Relaxed structures from a DFT study of B on O's site in BaTiO3 (R3m)

They can include metastable forms and reference structures, such as a clean host or a free molecule. Learned potentials proposed many of the starting structures, and made any amorphous part.

A periodic cell (BBa12O35Ti12, charge -3), relaxed in r2SCAN:
60
Lattice="-5.6797 6.5584 -4.6628 2.8399 8.198 4.6628 5.6797 6.5584 -4.6628" pbc="T T T"
Ba -0.012 13.095 -9.299
O -2.828 9.847 -6.954
Ba -0.01 9.832 -6.954
O 0.053 14.69 -6.951
O 2.838 9.827 -6.938
O -1.388 12.301 -6.921
O 1.413 12.295 -6.942
Ti -0.014 13.128 -5.86
Ti -2.861 8.213 -5.761
Ti 2.836 8.214 -5.78
O -4.174 8.976 -4.676
O 4.283 8.956 -4.707
Ba 2.819 11.482 -4.657
O -2.835 6.556 -4.615
Ba -0.014 6.582 -4.609
O 2.846 6.55 -4.605
O -1.413 9.005 -4.638
O 1.451 9.003 -4.627
Ba -2.82 11.494 -4.632
O 0.009 11.452 -4.599
O -1.404 13.934 -4.624
O 1.446 13.945 -4.607
O 4.286 13.933 -4.617
Ba 0 16.384 -4.59
O 2.849 16.422 -4.634
Ti 5.68 9.844 -3.465
Ti -0.007 9.869 -3.429
Ti 2.794 14.725 -3.425
Ba -0.015 3.276 -2.294
O -1.4 5.759 -2.262
O 1.431 5.752 -2.271
Ba -2.823 8.18 -2.279
O 0.006 8.21 -2.292
Ba 2.82 8.165 -2.292
O -4.189 10.651 -2.296
O -1.419 10.654 -2.291
O 1.346 10.662 -2.278
B 4.263 10.661 -2.276
O -2.829 13.098 -2.266
Ba -0.039 13.135 -2.303
Ba 5.68 13.148 -2.293
O 2.798 13.181 -2.281
O -1.409 15.568 -2.289
O 1.461 15.568 -2.309
O 4.272 15.58 -2.284
Ti -2.879 11.446 -1.167
Ti -0.027 6.508 -1.14
Ti 2.793 11.463 -1.142
O 0.049 4.936 -0.018
O 1.446 7.385 0.061
Ba -0.04 9.819 0.054
O 2.8 9.825 0.11
O -1.41 12.313 0.072
O 1.352 12.341 0.108
O 7.079 12.302 0.05
O 4.24 12.363 0.142
Ti 2.807 8.231 1.175
Ti -0.032 13.091 1.159
Ti 5.624 13.094 1.166
O 1.432 8.995 2.36

A periodic cell (BBa12O35Ti12, charge -1, atomic moments summing to 1.3 μB), relaxed in r2SCAN:
60
Lattice="-5.6797 6.5584 -4.6628 2.8399 8.198 4.6628 5.6797 6.5584 -4.6628" pbc="T T T"
Ba -0.015 9.83 -6.977
O -2.813 9.823 -6.936
O 2.834 9.817 -6.898
O -1.384 12.308 -6.909
O 1.415 12.296 -6.925
O 0.045 14.696 -6.941
Ti -0.041 13.128 -5.88
Ba -2.834 11.478 -4.655
Ba 2.802 11.488 -4.665
O -2.825 6.533 -4.591
O 2.85 6.537 -4.58
Ba -0.014 6.577 -4.634
O -4.135 8.972 -4.649
O -1.361 9.022 -4.591
O 1.436 9.025 -4.578
O 4.309 8.993 -4.634
O 0.007 11.456 -4.582
O 1.449 13.949 -4.583
O 4.259 13.935 -4.575
O -1.421 13.952 -4.61
Ba 0.019 16.38 -4.598
O 2.852 16.387 -4.594
Ti 5.682 9.808 -3.583
Ti -0.021 9.845 -3.518
Ti 2.791 14.74 -3.506
Ba -0.015 3.279 -2.314
O 1.414 5.751 -2.258
Ba -2.831 8.191 -2.305
Ba 2.796 8.162 -2.316
O -4.183 10.653 -2.278
O -1.419 10.661 -2.269
O -2.826 13.093 -2.252
Ba -0.037 13.127 -2.316
Ba 5.689 13.157 -2.32
O -1.381 15.58 -2.266
O 1.453 15.571 -2.28
O -1.399 5.764 -2.23
O 0.006 8.184 -2.248
O 1.389 10.678 -2.243
B 4.287 10.651 -2.243
O 2.81 13.14 -2.248
O 4.295 15.592 -2.238
Ti -0.031 6.525 -1.195
Ti -2.88 11.453 -1.221
Ti 2.699 11.525 -1.15
Ti -0.037 16.406 -1.188
Ti 5.659 16.408 -1.196
O 0.042 4.906 0.024
Ba -0.041 9.826 0.027
Ba 8.503 14.738 0.002
O 1.454 7.39 0.087
O 2.807 9.82 0.112
O -1.398 12.312 0.091
O 4.264 12.34 0.122
O 7.08 12.299 0.052
O 1.37 12.33 0.16
Ti 2.799 8.216 1.119
Ti -0.067 13.131 1.136
Ti 5.638 13.102 1.11
O 1.415 9.018 2.4

A periodic cell (BBa12O35Ti12, charge +1), relaxed in r2SCAN:
60
Lattice="-5.6797 6.5584 -4.6628 2.8399 8.198 4.6628 5.6797 6.5584 -4.6628" pbc="T T T"
Ba 0.002 9.819 -6.979
O -2.81 9.825 -6.867
O 2.82 9.824 -6.897
O -1.354 12.394 -6.912
O 1.379 12.408 -6.925
Ti -0.028 12.934 -5.654
O 4.331 9.032 -4.682
Ba -2.81 11.469 -4.654
Ba 2.828 11.475 -4.654
Ba 2.824 21.263 -4.67
O -2.814 6.53 -4.572
O 2.852 6.521 -4.594
O -4.145 8.967 -4.57
O -1.354 9.023 -4.568
O 1.414 9.016 -4.573
O 0.021 11.468 -4.602
O -1.395 13.915 -4.583
O 4.229 13.946 -4.59
O 1.4 13.972 -4.635
O 2.852 16.359 -4.571
O 1.421 18.853 -4.579
Ba 0.077 16.401 -4.394
Ti 5.737 9.879 -3.821
Ti -0.014 9.701 -3.469
Ti 2.856 14.753 -3.546
O 1.397 5.732 -2.303
O -1.406 5.764 -2.253
Ba 2.688 8.055 -2.313
Ba -2.829 8.202 -2.284
O -0.027 8.214 -2.277
O 1.507 10.638 -2.261
O -4.177 10.695 -2.304
O -1.39 10.676 -2.257
Ba -0.011 13.111 -2.266
O 2.859 13.068 -2.276
Ba 5.694 13.122 -2.343
O 4.285 15.573 -2.263
B 4.429 10.328 -2.16
O -2.818 13.099 -2.227
O -1.375 15.579 -2.214
O 1.449 15.557 -2.227
O 5.055 9.137 -2.126
Ti -2.872 11.469 -1.255
Ti -0.027 6.484 -1.223
Ti 2.746 11.515 -1.162
Ti 0.003 16.372 -1.179
Ti 5.669 16.39 -1.244
O 0.031 4.982 -0.052
Ba -0.018 9.835 0.021
Ba 2.84 14.732 -0.008
O 1.451 7.373 0.067
O 2.82 9.774 0.142
O -1.378 12.322 0.116
O 1.403 12.281 0.12
O 4.313 12.282 0.059
Ti 2.809 8.2 1.103
Ti -0.052 13.136 1.135
Ti 5.673 13.109 1.083
Ba 2.843 11.455 2.264
O 1.39 9.008 2.405

A periodic cell (BBa12O35Ti12, charge +3), relaxed in r2SCAN:
60
Lattice="-5.6797 6.5584 -4.6628 2.8399 8.198 4.6628 5.6797 6.5584 -4.6628" pbc="T T T"
O -2.857 9.792 -6.911
O 2.839 9.818 -6.909
Ba 0.056 9.853 -6.929
O -1.428 12.28 -6.921
O 1.419 12.281 -6.932
O -0.01 14.688 -6.922
Ti 2.895 8.284 -5.885
Ti -2.711 8.242 -5.78
Ti 0.109 13.214 -5.817
O -2.85 6.541 -4.562
O 2.83 6.453 -4.581
Ba -5.635 6.583 -4.646
Ba 0.06 6.583 -4.638
O -1.439 9.002 -4.591
O 1.381 9.026 -4.582
O 4.212 9.004 -4.601
O -0.022 11.418 -4.567
Ba -2.793 11.52 -4.622
Ba 2.846 11.517 -4.648
O -1.423 13.937 -4.58
O 1.416 13.884 -4.625
O 4.24 13.953 -4.569
O 2.82 16.357 -4.58
O -4.251 9.052 -4.527
O 1.475 18.845 -4.528
Ba 0.16 16.229 -4.337
Ti 5.658 9.8 -3.714
Ti 0.036 9.854 -3.558
Ti 2.984 14.782 -3.498
Ti 3.074 4.992 -3.426
Ti -2.77 5.07 -3.41
Ba 5.826 13.395 -2.391
O -1.451 5.729 -2.294
O 1.388 5.681 -2.333
O -0.01 8.141 -2.266
Ba -2.789 8.222 -2.259
Ba 2.858 8.211 -2.301
O 1.364 10.631 -2.295
Ba -0.03 13.147 -2.309
O 2.785 13.086 -2.285
O 4.247 15.587 -2.284
O -1.573 10.646 -2.244
O -2.888 13.038 -2.235
O 1.412 15.567 -2.159
O 6.061 10.773 -2.057
B 4.739 11.016 -1.721
Ti 0.146 6.59 -1.214
Ti 2.593 11.561 -1.237
Ti -2.673 11.604 -1.015
O 4.473 11.809 -0.599
O -0.023 4.854 0.028
O 1.417 7.332 -0.022
Ba 0.018 9.841 0.007
O -1.379 12.287 0.046
O 2.806 9.77 0.061
O 1.471 12.308 0.089
Ti 2.962 8.28 1.136
Ba 2.894 11.474 2.293
O 4.213 8.988 2.4
O 1.404 9.1 2.416

A periodic cell (BBa12O35Ti12, charge -2, atomic moments summing to 0.6 μB), relaxed in r2SCAN:
60
Lattice="-5.6797 6.5584 -4.6628 2.8399 8.198 4.6628 5.6797 6.5584 -4.6628" pbc="T T T"
Ba -0.028 9.834 -6.963
O -2.823 9.851 -6.963
O 0.059 14.674 -6.951
O 2.841 9.825 -6.92
O -1.389 12.298 -6.927
O 1.417 12.289 -6.935
Ti -0.051 13.123 -5.86
Ti -2.888 8.187 -5.806
Ti 2.773 8.207 -5.802
O -4.138 8.995 -4.661
Ba 2.795 11.486 -4.654
O 2.85 6.547 -4.605
Ba 5.65 6.541 -4.647
O -2.835 6.563 -4.611
Ba -0.031 6.57 -4.616
O -1.368 9.02 -4.611
O 1.459 9.005 -4.618
O 4.3 8.997 -4.639
Ba -2.839 11.486 -4.637
O 0.015 11.451 -4.594
O -1.402 13.936 -4.624
O 4.283 13.935 -4.609
O 1.452 13.953 -4.594
Ba -0.006 16.366 -4.591
O 2.853 16.421 -4.626
O 1.416 18.849 -4.637
Ti -0.063 9.849 -3.454
Ti 5.656 9.8 -3.529
Ti 2.76 14.714 -3.445
Ba -0.032 3.271 -2.296
O 1.434 5.744 -2.296
O -1.4 5.771 -2.25
Ba -2.841 8.189 -2.286
O 0.014 8.21 -2.286
Ba 2.796 8.159 -2.295
O -1.405 10.648 -2.298
O -4.201 10.659 -2.284
O 1.397 10.669 -2.261
B 4.283 10.673 -2.263
O -2.825 13.098 -2.268
Ba -0.042 13.113 -2.306
O 2.792 13.204 -2.272
Ba 5.669 13.159 -2.308
O -1.384 15.579 -2.267
O 1.457 15.589 -2.297
O 4.295 15.601 -2.259
Ti -2.935 11.456 -1.158
Ti -0.056 6.511 -1.139
Ti 2.743 11.464 -1.131
O 0.057 4.943 -0.032
Ba -0.049 9.828 0.035
O 1.453 7.391 0.07
O 2.795 9.822 0.129
O -1.403 12.319 0.079
O 4.256 12.334 0.105
O 1.359 12.354 0.136
Ti 2.761 8.222 1.173
Ti -0.062 13.105 1.158
Ti 5.595 13.097 1.175
O 1.437 8.999 2.381

A periodic cell (BBa12O35Ti12, atomic moments summing to 0.6 μB), relaxed in r2SCAN:
60
Lattice="-5.6797 6.5584 -4.6628 2.8399 8.198 4.6628 5.6797 6.5584 -4.6628" pbc="T T T"
Ba -0.014 9.835 -6.982
O -2.827 9.809 -6.933
O 2.842 9.807 -6.883
O -1.384 12.292 -6.911
O 1.434 12.275 -6.923
O 0.066 14.666 -6.938
O 1.437 17.223 -6.918
Ti -0.047 13.146 -5.886
Ba -2.818 11.482 -4.664
Ba 2.813 11.511 -4.677
O -2.824 6.517 -4.583
O 2.85 6.524 -4.571
Ba -0.014 6.59 -4.632
O -4.142 8.972 -4.63
O -1.357 9.021 -4.585
O 1.432 9.018 -4.57
O 0.019 11.44 -4.566
O -1.42 13.942 -4.611
O 1.442 13.94 -4.58
O 4.252 13.935 -4.568
Ba 0.007 16.357 -4.594
O 2.837 16.369 -4.582
O 1.405 18.851 -4.603
O 4.295 9.054 -4.548
Ti -0.023 9.84 -3.559
Ti 5.734 9.827 -3.635
Ti 2.793 14.75 -3.543
Ba -0.019 3.284 -2.326
O 1.413 5.745 -2.274
Ba 2.802 8.147 -2.302
Ba -2.826 8.197 -2.312
O -1.422 10.66 -2.256
O 1.476 10.676 -2.25
Ba -0.055 13.13 -2.324
Ba 5.68 13.179 -2.338
O -1.389 15.572 -2.252
O 1.428 15.577 -2.275
O -1.392 5.765 -2.233
O 0.016 8.179 -2.228
B 4.286 10.624 -2.232
O -2.84 13.081 -2.242
O 2.794 13.148 -2.226
O 4.288 15.597 -2.238
Ti -0.025 6.545 -1.223
Ti -2.88 11.477 -1.237
Ti -0.037 16.398 -1.221
Ti 5.63 16.414 -1.218
Ti 2.677 11.583 -1.138
O 0.068 4.894 0.023
Ba -0.043 9.835 0.023
Ba 8.5 14.744 0.007
O 1.452 7.389 0.094
O 2.793 9.814 0.143
O -1.4 12.307 0.094
O 4.286 12.297 0.06
O 1.387 12.313 0.153
Ti 2.797 8.233 1.106
Ti -0.087 13.15 1.141
Ti 5.653 13.103 1.088
O 1.411 9.021 2.437

A periodic cell (BBa12O35Ti12, atomic moments summing to 2.1 μB), relaxed in r2SCAN:
60
Lattice="-5.6797 6.5584 -4.6628 2.8399 8.198 4.6628 5.6797 6.5584 -4.6628" pbc="T T T"
Ba -0.018 9.837 -6.976
O -2.826 9.81 -6.915
O 2.841 9.807 -6.9
O -1.385 12.305 -6.909
O 1.425 12.285 -6.935
O 0.046 14.699 -6.933
O 1.475 17.203 -6.937
Ti -0.065 13.149 -5.875
Ba -2.828 11.49 -4.661
Ba 2.81 11.494 -4.669
O -2.833 6.524 -4.576
O 2.845 6.525 -4.575
Ba -0.01 6.595 -4.63
O -4.199 8.986 -4.625
O -1.38 9.026 -4.575
O 1.43 9.03 -4.575
O 4.316 8.992 -4.623
O 0.01 11.448 -4.571
O -1.417 13.947 -4.616
O 1.443 13.944 -4.577
O 4.247 13.93 -4.568
Ba 0.009 16.384 -4.603
O 2.838 16.367 -4.573
Ti 5.735 9.796 -3.617
Ti -2.941 4.962 -3.513
Ti -0.024 9.856 -3.542
Ti 2.803 14.742 -3.536
Ba -0.019 3.285 -2.315
O 1.409 5.744 -2.254
Ba -2.824 8.194 -2.304
Ba 2.793 8.163 -2.323
B 4.269 10.646 -2.26
O -1.433 10.663 -2.255
Ba -0.057 13.139 -2.326
Ba 5.679 13.165 -2.322
O -1.388 15.584 -2.254
O 1.422 15.58 -2.258
O -1.398 5.75 -2.238
O 0.005 8.165 -2.226
O 1.388 10.684 -2.224
O -2.841 13.085 -2.249
O 2.802 13.126 -2.224
O 4.287 15.592 -2.232
Ti -0.031 6.537 -1.216
Ti -2.875 11.472 -1.236
Ti -0.026 16.398 -1.224
Ti 5.647 16.421 -1.21
Ti 2.663 11.563 -1.111
O 0.049 4.884 0.048
Ba -0.055 9.827 0.031
Ba 8.489 14.74 -0.002
O 1.453 7.391 0.088
O 2.815 9.825 0.105
O -1.401 12.309 0.093
O 1.386 12.308 0.107
O 4.252 12.326 0.113
O 7.071 12.294 0.064
Ti 2.783 8.232 1.11
Ti 5.637 13.112 1.095
O 1.419 9.016 2.39

A periodic cell (BBa12O35Ti12, charge +2, atomic moments summing to 0.7 μB), relaxed in r2SCAN:
60
Lattice="-5.6797 6.5584 -4.6628 2.8399 8.198 4.6628 5.6797 6.5584 -4.6628" pbc="T T T"
O -2.81 9.821 -6.863
O 2.826 9.821 -6.895
O -1.34 12.399 -6.909
O 1.396 12.391 -6.923
Ti -0.027 12.928 -5.655
O 4.35 9.05 -4.656
Ba -2.805 11.477 -4.666
Ba 2.824 11.467 -4.651
O -2.816 6.528 -4.56
O 2.853 6.515 -4.59
O -4.179 8.952 -4.568
O -1.368 9.027 -4.558
O 1.406 9.022 -4.566
O 0.017 11.467 -4.599
O -1.39 13.93 -4.59
O 4.24 13.934 -4.589
O 1.411 13.966 -4.635
O 2.858 16.348 -4.569
O 1.417 18.852 -4.578
Ba 0.109 16.403 -4.382
Ti 5.787 9.888 -3.832
Ti 2.87 14.746 -3.562
Ti -2.926 4.957 -3.516
Ti -0.011 9.7 -3.483
O 1.379 5.727 -2.286
Ba 2.676 8.033 -2.336
Ba -2.823 8.2 -2.285
O -0.032 8.203 -2.271
O 1.492 10.649 -2.251
O -4.198 10.687 -2.312
O -1.405 10.679 -2.252
Ba -0.025 13.117 -2.272
O 2.858 13.056 -2.269
Ba 5.701 13.141 -2.334
O 4.291 15.57 -2.26
Ba 2.846 18.012 -2.318
O -1.402 5.754 -2.243
O -2.823 13.094 -2.233
O -1.367 15.583 -2.215
O 1.442 15.554 -2.215
O 5.037 9.161 -2.115
B 4.392 10.296 -2.11
Ti -2.863 11.469 -1.273
Ti 5.68 16.392 -1.261
Ti -0.035 6.493 -1.24
Ti 0.018 16.363 -1.198
Ti 2.693 11.551 -1.143
O 0.033 4.968 -0.015
Ba -0.019 9.836 0.017
Ba 2.843 14.736 -0.009
Ba 8.498 14.707 -0.015
O 1.461 7.383 0.07
O 2.849 9.787 0.107
O -1.382 12.324 0.112
O 1.41 12.288 0.099
O 4.313 12.279 0.056
Ti 2.823 8.203 1.076
Ti 5.677 13.096 1.066
Ba 2.845 11.455 2.261
O 1.398 9.02 2.401

A periodic cell (BBa12O35Ti12, charge +5), relaxed in r2SCAN:
60
Lattice="-5.6797 6.5584 -4.6628 2.8399 8.198 4.6628 5.6797 6.5584 -4.6628" pbc="T T T"
Ba -0.003 13.148 -9.261
O 1.456 12.329 -6.995
O -2.842 9.792 -6.912
O 2.889 9.811 -6.876
Ba 0.031 9.882 -6.937
O -1.386 12.212 -6.904
Ti -0.013 13.206 -5.772
Ba 2.885 11.858 -4.833
O -2.816 6.54 -4.588
Ba 0.044 6.593 -4.629
O -1.388 9.042 -4.574
O 1.427 14.01 -4.612
O 4.26 14.04 -4.59
Ba 0.04 16.404 -4.605
O 2.858 16.406 -4.572
O 1.438 18.844 -4.584
O 2.863 6.494 -4.521
O 1.542 9.067 -4.475
O 0.079 11.436 -4.535
O -1.368 13.878 -4.55
O 3.848 9.304 -4.141
B 2.558 9.612 -3.724
Ti 2.855 14.849 -3.571
Ti 2.951 4.949 -3.494
Ti -2.892 5.077 -3.486
Ti -0.197 9.883 -3.522
Ti 5.845 9.866 -3.54
O 2.227 10.384 -2.623
Ba 0.02 3.332 -2.321
O -1.377 5.798 -2.331
Ba -2.849 8.276 -2.303
O 6.956 10.634 -2.279
O -1.341 10.663 -2.254
O 2.887 13.031 -2.271
Ba 0.019 13.159 -2.314
Ba 5.716 13.163 -2.311
O 1.434 15.599 -2.25
O 1.375 5.699 -2.213
O 0.067 8.202 -2.231
O 5.604 8.173 -2.222
O -2.823 13.067 -2.202
O -1.385 15.565 -2.247
O 4.301 15.622 -2.234
Ba 2.864 7.843 -1.987
Ti 0.018 16.387 -1.299
Ti 5.675 16.399 -1.319
Ti 0.006 6.603 -1.243
Ti -2.78 11.623 -1.062
Ti 2.808 11.649 -1.025
O 1.33 2.462 0.049
Ba 0.017 9.841 0.017
O 1.425 12.245 -0.03
O 4.271 12.212 -0.031
O -0.097 4.873 0.138
Ba 2.821 4.933 0.066
O 2.884 9.768 0.066
O -1.413 12.308 0.061
O 1.453 7.384 0.18
Ti 2.836 8.256 1.183
O 1.467 9.067 2.479

A periodic cell (BBa12O35Ti12, charge +4, atomic moments summing to 0.9 μB), relaxed in r2SCAN:
60
Lattice="-5.6797 6.5584 -4.6628 2.8399 8.198 4.6628 5.6797 6.5584 -4.6628" pbc="T T T"
Ba -0.001 13.137 -9.271
O 1.442 12.343 -6.988
O -2.841 9.79 -6.911
O 2.886 9.824 -6.876
Ba 0.031 9.878 -6.94
O -1.398 12.204 -6.92
Ti 0.023 13.182 -5.796
Ba 2.894 11.861 -4.837
O -2.813 6.548 -4.591
Ba 0.045 6.581 -4.621
O -1.394 9.041 -4.579
O 1.436 14.023 -4.598
O 4.277 14.033 -4.603
Ba 0.038 16.402 -4.596
O 2.865 16.41 -4.575
O 1.439 18.843 -4.583
O 2.86 6.508 -4.532
O 1.529 9.063 -4.494
O 0.072 11.444 -4.543
O -1.401 13.906 -4.512
O 3.83 9.312 -4.131
B 2.534 9.61 -3.731
Ti 2.836 14.846 -3.558
Ti 2.961 4.956 -3.476
Ti -2.907 5.053 -3.496
Ti -0.192 9.882 -3.517
Ti 5.853 9.852 -3.523
O 2.181 10.379 -2.636
Ba 0.02 3.335 -2.325
O -1.362 5.809 -2.316
Ba -2.836 8.27 -2.302
O 6.976 10.635 -2.275
O -1.328 10.663 -2.259
O 2.889 13.023 -2.283
Ba 0.016 13.159 -2.313
Ba 5.718 13.168 -2.311
O 1.444 15.595 -2.252
O 1.381 5.699 -2.206
O 0.075 8.213 -2.244
O 5.606 8.199 -2.234
O -2.828 13.077 -2.205
O -1.392 15.572 -2.246
O 4.303 15.621 -2.236
Ba 2.879 7.841 -1.982
Ti 0.022 16.387 -1.278
Ti 5.679 16.389 -1.316
Ti 0.005 6.618 -1.228
Ti -2.799 11.612 -1.061
Ti 2.808 11.633 -1.021
O 4.268 12.199 -0.05
O 1.335 2.458 0.048
Ba 0.02 9.833 0.023
O 2.877 9.781 0.046
O 1.424 12.246 -0.034
Ba 2.821 4.937 0.069
O -1.405 12.318 0.073
O -0.099 4.859 0.154
O 1.436 7.38 0.169
Ti 2.882 8.231 1.169
O 1.46 9.082 2.493

A periodic cell (BBa12O35Ti12, charge +2, atomic moments summing to 0.9 μB), relaxed in r2SCAN:
60
Lattice="-5.6797 6.5584 -4.6628 2.8399 8.198 4.6628 5.6797 6.5584 -4.6628" pbc="T T T"
O -1.42 12.272 -6.996
O 1.414 12.292 -7.001
O -2.781 9.778 -6.927
Ti 0.047 13.152 -5.818
Ba 2.866 11.46 -4.788
Ba 0.042 6.564 -4.661
O 1.399 8.985 -4.676
O -0.016 11.433 -4.684
O -1.408 13.926 -4.654
O 1.436 13.871 -4.704
O 2.931 16.39 -4.671
O -2.821 6.522 -4.618
O -4.235 8.995 -4.645
O -1.405 8.972 -4.639
O 4.253 9.025 -4.576
Ba 0.309 16.236 -4.61
O 1.428 18.834 -4.62
Ti -0.031 9.793 -3.672
Ti 5.864 9.741 -3.618
Ti 3.01 14.78 -3.578
Ti 3.005 4.936 -3.483
O 1.362 10.585 -2.455
O 2.887 13.155 -2.457
Ba -2.783 8.168 -2.361
Ba -0.164 13.187 -2.419
Ba 2.886 18.024 -2.354
Ba -0.009 3.283 -2.266
O -1.381 5.732 -2.298
O 1.407 5.705 -2.284
O 0.017 8.149 -2.311
Ba 2.849 8.168 -2.343
O 5.649 8.219 -2.3
O 7.037 10.624 -2.301
O -1.456 10.674 -2.336
Ba 5.723 13.078 -2.321
O 1.45 15.543 -2.305
O -1.365 15.556 -2.266
O 4.308 15.553 -2.334
O 5.699 17.984 -2.3
Ti 2.239 11.804 -1.501
Ti 0.016 6.54 -1.281
Ti 0.062 16.357 -1.302
Ti -2.78 11.409 -1.199
Ti 5.716 16.423 -1.224
B 3.733 10.947 -0.43
Ba 2.849 4.911 -0.031
O -1.39 7.388 0.002
O 1.477 7.438 0.031
Ba 0.016 9.81 -0.012
O -1.403 12.316 0.01
O 1.359 12.32 0.014
O 5.66 14.65 0.038
O -0.039 4.867 0.119
O 3.123 9.875 0.125
O 4.351 12.015 0.126
Ti -0.095 13.183 1.11
Ti 2.815 8.081 1.19
O 2.827 6.577 2.32
O 1.443 9.028 2.351
Ba 2.831 8.188 4.648

A periodic cell (BBa26O77Ti26, charge -3), relaxed in r2SCAN:
130
Lattice="-2.8399 11.4772 -4.6628 -8.5196 -1.6396 -9.3255 -5.6797 6.5584 9.3255" pbc="T T T"
Ba -11.366 9.856 -13.891
O -9.931 4.131 -11.501
O -9.956 9.014 -11.499
Ti -11.367 9.848 -10.464
O -8.484 3.314 -9.262
O -9.975 5.769 -9.159
O -11.374 8.206 -9.16
Ba -8.551 8.206 -9.237
O -12.821 10.695 -9.162
O -9.932 10.685 -9.157
O -7.145 10.679 -9.158
Ti -8.572 1.673 -8.087
Ti -11.395 6.532 -8.115
Ti -8.511 11.506 -8.125
O -8.486 -0.071 -6.857
O -7.019 2.474 -6.864
O -11.425 5.02 -6.852
Ba -8.533 4.96 -6.903
Ba -11.373 9.863 -6.92
Ba -5.708 9.861 -6.902
B -9.95 2.459 -6.839
O -5.686 4.917 -6.826
O -12.825 7.436 -6.823
O -9.925 7.424 -6.814
O -7.128 7.424 -6.818
O -8.531 9.832 -6.823
O -12.784 12.323 -6.818
O -9.974 12.319 -6.821
Ti -11.412 3.324 -5.759
Ti -5.73 3.296 -5.811
Ti -8.546 8.222 -5.808
Ti -11.355 13.152 -5.785
Ba -11.389 6.585 -4.564
Ba -5.71 6.561 -4.572
Ba -14.206 11.503 -4.571
Ba -8.533 11.51 -4.581
Ba -8.522 1.648 -4.537
O -5.689 1.632 -4.501
O -7.126 4.117 -4.509
O -4.239 4.139 -4.488
O -9.964 4.17 -4.457
O -8.527 6.564 -4.5
O -12.768 9.049 -4.491
O -7.091 9.047 -4.477
O -4.302 9.042 -4.48
O -9.962 9.052 -4.5
O -11.363 11.461 -4.501
O -5.704 11.456 -4.493
O -12.813 13.947 -4.496
O -15.624 13.955 -4.489
O -9.967 13.952 -4.51
Ti -2.863 4.938 -3.488
Ti -8.599 4.957 -3.459
Ti -5.687 9.847 -3.481
Ti -11.38 9.854 -3.478
Ti -14.221 14.755 -3.453
Ba -11.381 13.139 -2.252
O -4.283 0.835 -2.185
Ba -11.383 3.301 -2.22
O -8.532 3.265 -2.166
Ba -5.703 3.298 -2.244
O -2.865 3.276 -2.176
O -9.92 5.745 -2.188
O -12.779 5.756 -2.185
O -7.08 5.782 -2.157
O -4.305 5.784 -2.164
Ba -14.209 8.213 -2.236
O -11.348 8.192 -2.195
Ba -8.544 8.211 -2.239
O -5.702 8.204 -2.157
Ba -2.847 8.215 -2.221
O -12.788 10.689 -2.197
O -4.258 10.676 -2.162
O -14.202 13.11 -2.169
O -8.552 13.096 -2.151
Ba -5.711 13.112 -2.241
O -12.787 15.602 -2.156
O -9.935 10.684 -2.149
O -7.15 10.678 -2.145
Ti -5.712 6.585 -1.153
Ti -2.81 1.685 -1.122
Ti -11.423 6.595 -1.114
Ti -14.215 11.439 -1.134
Ti -8.537 11.494 -1.149
O -1.437 2.421 0.057
Ba -8.542 4.93 0.086
Ba -2.865 4.942 0.076
O -12.672 7.323 0.077
Ba -11.374 9.844 0.086
Ba -5.686 9.865 0.096
Ba -8.552 14.781 0.098
O -4.316 2.487 0.164
O -11.35 4.878 0.156
O -5.714 4.919 0.16
O -9.895 7.404 0.161
O -7.121 7.415 0.181
O -4.264 7.419 0.166
O -8.533 9.837 0.181
O -12.761 12.332 0.173
O -9.978 12.329 0.183
O -7.108 12.323 0.185
O -11.376 14.747 0.18
O -5.751 14.747 0.22
Ti -5.663 3.341 1.218
Ti -8.554 8.23 1.189
Ti -11.381 13.132 1.18
Ti -5.701 13.156 1.193
Ba -11.373 6.563 2.416
Ba -5.708 6.583 2.43
Ba -8.538 11.495 2.424
O -7.172 4.122 2.497
O -4.381 4.116 2.468
O -8.537 6.55 2.505
O -9.94 9.043 2.497
O -7.087 9.054 2.51
O -5.703 11.475 2.517
O -9.94 13.966 2.516
O -7.155 13.964 2.52
O -8.56 16.388 2.522
Ti -8.534 4.945 3.521
Ti -5.701 9.856 3.514
Ti -8.54 14.772 3.522
O -7.134 5.76 4.821
Ba -8.547 8.221 4.756
O -5.716 8.211 4.83
O -7.136 10.699 4.842
O -8.542 13.115 4.841
O -4.373 5.784 4.891
Ti -5.718 6.59 5.865
O -7.161 7.388 7.138
